Relaxed structures: ZrTi5C6

In ZrTi5C6, one C atom in 24 (site 3 of 4) was replaced by B or N. All runs used one cell of 48 atoms, in which the atoms and the lattice relaxed.

ZrTi5C6 (P4/mmm), relaxed in HSE06:
{"group": "P4/mmm", "cell": {"a": 3.105, "c": 13.097}, "sites": [["C", "1b", 0, 0, 0.5], ["C", "1c", 0.5, 0.5, 0], ["C", "2g", 0, 0, 0.1632], ["C", "2h", 0.5, 0.5, 0.3243], ["Ti", "1a", 0, 0, 0], ["Ti", "2g", 0, 0, 0.325], ["Ti", "2h", 0.5, 0.5, 0.1626], ["Zr", "1d", 0.5, 0.5, 0.5]]}

B substituting for C (site 3 of 4) in ZrTi5C6 (P4/mmm), 1 in 24, relaxed in r2SCAN:
{"group": "I4/mmm", "cell": {"a": 6.253, "c": 26.364}, "sites": [["B", "2a", 0, 0, 0], ["C", "2b", 0, 0, 0.5], ["C", "4c", 0, 0.5, 0], ["C", "4e", 0, 0, 0.1686], ["C", "4e", 0, 0, 0.3314], ["C", "8f", 0.25, 0.25, 0.25], ["C", "8g", 0, 0.5, 0.1685], ["C", "16m", 0.2495, 0.2495, 0.4119], ["Ti", "4d", 0, 0.5, 0.25], ["Ti", "4e", 0, 0, 0.0885], ["Ti", "4e", 0, 0, 0.2501], ["Ti", "4e", 0, 0, 0.4117], ["Ti", "8g", 0, 0.5, 0.0876], ["Ti", "16m", 0.25, 0.25, 0.3312], ["Zr", "8h", 0.2469, 0.2469, 0.5]]}

B substituting for C (site 3 of 4) in ZrTi5C6 (P4/mmm), 1 in 24, relaxed in PBEsol:
{"group": "I4/mmm", "cell": {"a": 6.2, "c": 26.152}, "sites": [["B", "2a", 0, 0, 0], ["C", "2b", 0, 0, 0.5], ["C", "4c", 0, 0.5, 0], ["C", "4e", 0, 0, 0.1685], ["C", "4e", 0, 0, 0.3315], ["C", "8f", 0.25, 0.25, 0.25], ["C", "8g", 0, 0.5, 0.1684], ["C", "16m", 0.2496, 0.2496, 0.4121], ["Ti", "4d", 0, 0.5, 0.25], ["Ti", "4e", 0, 0, 0.0884], ["Ti", "4e", 0, 0, 0.2501], ["Ti", "4e", 0, 0, 0.412], ["Ti", "8g", 0, 0.5, 0.0873], ["Ti", "16m", 0.2499, 0.2499, 0.3312], ["Zr", "8h", 0.2469, 0.2469, 0.5]]}

B substituting for C (site 3 of 4) in ZrTi5C6 (P4/mmm), 1 in 24, relaxed in r2SCAN+D3(BJ):
{"group": "I4/mmm", "cell": {"a": 6.226, "c": 26.257}, "sites": [["B", "2a", 0, 0, 0], ["C", "2b", 0, 0, 0.5], ["C", "4c", 0, 0.5, 0], ["C", "4e", 0, 0, 0.1686], ["C", "4e", 0, 0, 0.3314], ["C", "8f", 0.25, 0.25, 0.25], ["C", "8g", 0, 0.5, 0.1685], ["C", "16m", 0.2495, 0.2495, 0.412], ["Ti", "4d", 0, 0.5, 0.25], ["Ti", "4e", 0, 0, 0.0884], ["Ti", "4e", 0, 0, 0.2501], ["Ti", "4e", 0, 0, 0.4118], ["Ti", "8g", 0, 0.5, 0.0875], ["Ti", "16m", 0.25, 0.25, 0.3312], ["Zr", "8h", 0.247, 0.247, 0.5]]}

B substituting for C (site 3 of 4) in ZrTi5C6 (P4/mmm), 1 in 24, relaxed in HSE06:
{"group": "I4/mmm", "cell": {"a": 6.222, "c": 26.214}, "sites": [["B", "2a", 0, 0, 0], ["C", "2b", 0, 0, 0.5], ["C", "4c", 0, 0.5, 0], ["C", "4e", 0, 0, 0.1686], ["C", "4e", 0, 0, 0.3314], ["C", "8f", 0.25, 0.25, 0.25], ["C", "8g", 0, 0.5, 0.1685], ["C", "16m", 0.2494, 0.2494, 0.4119], ["Ti", "4d", 0, 0.5, 0.25], ["Ti", "4e", 0, 0, 0.0884], ["Ti", "4e", 0, 0, 0.2501], ["Ti", "4e", 0, 0, 0.4118], ["Ti", "8g", 0, 0.5, 0.0875], ["Ti", "16m", 0.25, 0.25, 0.3312], ["Zr", "8h", 0.2469, 0.2469, 0.5]]}

N substituting for C (site 3 of 4) in ZrTi5C6 (P4/mmm), 1 in 24, relaxed in r2SCAN:
{"group": "I4/mmm", "cell": {"a": 6.231, "c": 26.353}, "sites": [["C", "2b", 0, 0, 0.5], ["C", "4c", 0, 0.5, 0], ["C", "4e", 0, 0, 0.1683], ["C", "4e", 0, 0, 0.3318], ["C", "8f", 0.25, 0.25, 0.25], ["C", "8g", 0, 0.5, 0.1684], ["C", "16m", 0.2494, 0.2494, 0.0876], ["N", "2a", 0, 0, 0], ["Ti", "4d", 0, 0.5, 0.25], ["Ti", "4e", 0, 0, 0.0888], ["Ti", "4e", 0, 0, 0.2499], ["Ti", "4e", 0, 0, 0.4128], ["Ti", "8g", 0, 0.5, 0.0878], ["Ti", "16m", 0.2495, 0.2495, 0.3311], ["Zr", "8h", 0.2489, 0.2489, 0]]}

N substituting for C (site 3 of 4) in ZrTi5C6 (P4/mmm), 1 in 24, relaxed in PBEsol:
{"group": "I4/mmm", "cell": {"a": 6.181, "c": 26.133}, "sites": [["C", "2b", 0, 0, 0.5], ["C", "4c", 0, 0.5, 0], ["C", "4e", 0, 0, 0.1682], ["C", "4e", 0, 0, 0.3319], ["C", "8f", 0.25, 0.25, 0.25], ["C", "8g", 0, 0.5, 0.1683], ["C", "16m", 0.2495, 0.2495, 0.0875], ["N", "2a", 0, 0, 0], ["Ti", "4d", 0, 0.5, 0.25], ["Ti", "4e", 0, 0, 0.0882], ["Ti", "4e", 0, 0, 0.25], ["Ti", "4e", 0, 0, 0.4132], ["Ti", "8g", 0, 0.5, 0.0874], ["Ti", "16m", 0.2496, 0.2496, 0.3313], ["Zr", "8h", 0.2487, 0.2487, 0]]}

N substituting for C (site 3 of 4) in ZrTi5C6 (P4/mmm), 1 in 24, relaxed in r2SCAN+D3(BJ):
{"group": "I4/mmm", "cell": {"a": 6.206, "c": 26.243}, "sites": [["C", "2b", 0, 0, 0.5], ["C", "4c", 0, 0.5, 0], ["C", "4e", 0, 0, 0.1682], ["C", "4e", 0, 0, 0.3318], ["C", "8f", 0.25, 0.25, 0.25], ["C", "8g", 0, 0.5, 0.1684], ["C", "16m", 0.2494, 0.2494, 0.0876], ["N", "2a", 0, 0, 0], ["Ti", "4d", 0, 0.5, 0.25], ["Ti", "4e", 0, 0, 0.0886], ["Ti", "4e", 0, 0, 0.2499], ["Ti", "4e", 0, 0, 0.4129], ["Ti", "8g", 0, 0.5, 0.0877], ["Ti", "16m", 0.2495, 0.2495, 0.3312], ["Zr", "8h", 0.2489, 0.2489, 0]]}

N substituting for C (site 3 of 4) in ZrTi5C6 (P4/mmm), 1 in 24, relaxed in HSE06:
{"group": "I4/mmm", "cell": {"a": 6.2, "c": 26.208}, "sites": [["C", "2b", 0, 0, 0.5], ["C", "4c", 0, 0.5, 0], ["C", "4e", 0, 0, 0.1683], ["C", "4e", 0, 0, 0.3318], ["C", "8f", 0.25, 0.25, 0.25], ["C", "8g", 0, 0.5, 0.1684], ["C", "16m", 0.2494, 0.2494, 0.0877], ["N", "2a", 0, 0, 0], ["Ti", "4d", 0, 0.5, 0.25], ["Ti", "4e", 0, 0, 0.0888], ["Ti", "4e", 0, 0, 0.2499], ["Ti", "4e", 0, 0, 0.4129], ["Ti", "8g", 0, 0.5, 0.0877], ["Ti", "16m", 0.2495, 0.2495, 0.3311], ["Zr", "8h", 0.2489, 0.2489, 0]]}
